Computed properties of Be3ZnS2Te2 (R3m)

The starting structure is that of Be3ZnS4 (R3m), with half of the S replaced by Te in one ordered arrangement.

How was it computed?
We optimised the atoms and lattice with plane-wave PBE in our DFT code, keeping the symmetry. We then ran the hybrid HSE06 (VASP) on the result. For comparison we relaxed it with the machine-learned potential PET-OMat-S+D3(BJ).

Computing times, on virtual CPUs of a shared Intel Xeon (Granite Rapids) server
Method | k-points | One run
PBE (our DFT code) | 7×7×7 | 67 s on 1 CPU
r2SCAN (our DFT code) | 7×7×7 | 53 s on 1 CPU
HSE06 (VASP) | 4×4×4 | not given
PET-OMat-S+D3(BJ) | n/a | under 1 s on 1 CPU
One run is the wall time to compute the 8-atom cell from scratch, at fixed geometry with those k-points, plus any analysis of its bands, orbitals and charges, which differs between methods.

Spin-orbit coupling is left out of the properties listed below, though the crystal holds Te. The formation energy's elemental references include the S8 molecule.

What does the calculation predict?
Property | Method and value
Band gap (eV) | PBE gives 1.66, HSE06 gives 2.50
Formation energy (eV/atom) | PBE gives −0.581, PET-OMat-S+D3(BJ) gives −0.595
Volume per atom (Å³) | PBE gives 19.99, PET-OMat-S+D3(BJ) gives 19.15
Bulk modulus (GPa) | PBE gives 65, PET-OMat-S+D3(BJ) gives 72

In PBE the gap is direct; the valence edge is mainly Te p; the conduction edge is mainly Zn s and S s.

What is known of its stability?
At 0 K, PBE finds no imaginary vibration at the zone centre.

Where are the atoms?
data_Be3ZnS2Te2
_symmetry_space_group_name_H-M 'R3m'
_symmetry_Int_Tables_number 160
_cell_length_a 3.842
_cell_length_b 3.842
_cell_length_c 37.512
_cell_angle_alpha 90
_cell_angle_beta 90
_cell_angle_gamma 120
loop_
_atom_site_label
_atom_site_fract_x
_atom_site_fract_y
_atom_site_fract_z
Be1 0 0 0.7447
Be2 0 0 0.5003
Be3 0 0 0.256
S1 0 0 0.0626
S2 0 0 0.3116
Zn1 0 0 0.9995
Te1 0 0 0.8101
Te2 0 0 0.5651